Hf3NbCN3 (Pmmm)

Hf3NbCN3 was derived from Hf3ZrCN3 (Pmmm; itself made from HfN by substitution) by replacing Zr by Nb.

How was it computed?
The geometry is from r2SCAN (our DFT code, 500 eV cutoff) under symmetry constraints. Values from the hybrid HSE06 (our DFT code) and PBEsol (our DFT code) follow a separate relaxation.

Computing times, on virtual CPUs of a shared AMD EPYC server
Method | k-points | One run
r2SCAN (our DFT code) | 12×9×6 | 96 s on 1 CPU
r2SCAN (VASP) | 12×9×6 | not given
PBEsol (our DFT code) | 12×9×6 | 62 s on 1 CPU
r2SCAN+SOC (our DFT code) | 12×9×6 | 1.8 min on 2 CPUs
MS0 (VASP) | 12×9×6 | not given
HSEsol (our DFT code) | 10×7×5 | 41 s on 6 CPUs
HSE06 (our DFT code) | 10×7×5 | 50 s on 6 CPUs
PBEsol+DMFT (w2dynamics) | 12×8×6 | not given
One run is the wall time to compute the 8-atom cell from scratch, at fixed geometry with those k-points, plus any analysis of its bands, orbitals and charges, which differs between methods. DMFT's k-points and times are for primitive cells, which can have fewer atoms, and one run covers its bands and all the iterations of its loop.

The formation energy's elemental references include diamond-cubic C. HSE06 tends to make a metal's bands too wide and its moments too large, so a GGA is often nearer to measurement. The density of states is a broadened average over interpolated bands, and can be 20% or more from the value at the Fermi level itself.

What does the calculation predict?
Property | Method and value
Formation energy (eV/atom) | r2SCAN gives −1.547, HSE06 gives −1.448, PBEsol gives −1.513
Volume per atom (Å³) | r2SCAN gives 11.60, HSE06 gives 11.53, PBEsol gives 11.39
Bulk modulus (GPa) | HSE06 gives 285, PBEsol gives 285
Density of states at E_F (states/eV per atom) | r2SCAN gives 0.29, HSE06 gives 0.24, PBEsol gives 0.30

It has no band gap in r2SCAN, and the states at the Fermi level are mainly Hf d and Nb d. It has none in HSEsol or HSE06 either. Local-orbital LDA in the program SIESTA disagrees on the formation energy, giving −1.935 eV/atom. Dynamical mean-field theory (PBEsol+DMFT in w2dynamics; U = 3.1 eV and J = 0.48 eV on Nb d; a static U of 6 eV on N p) describes the paramagnet at 600 K. Such results depend on U and J, and some true Mott insulators stay metals. The paramagnet is a Fermi liquid. It has a mass enhancement of 1.1 and no large unscreened d moment.

What is known of its stability?
At 0 K, PBEsol finds an imaginary vibration in a supercell of 192 atoms, which may only come from too few k-points, though HSE06 finds no imaginary vibration at the zone centre.

Where are the atoms?
data_Hf3NbCN3
_symmetry_space_group_name_H-M 'Pmmm'
_symmetry_Int_Tables_number 47
_cell_length_a 3.2
_cell_length_b 4.527
_cell_length_c 6.409
_cell_angle_alpha 90
_cell_angle_beta 90
_cell_angle_gamma 90
loop_
_atom_site_label
_atom_site_fract_x
_atom_site_fract_y
_atom_site_fract_z
C1 0 0.5 0.5
N1 0 0.5 0
N2 0.5 0 0.2543
Nb1 0 0 0
Hf1 0 0 0.5
Hf2 0.5 0.5 0.2473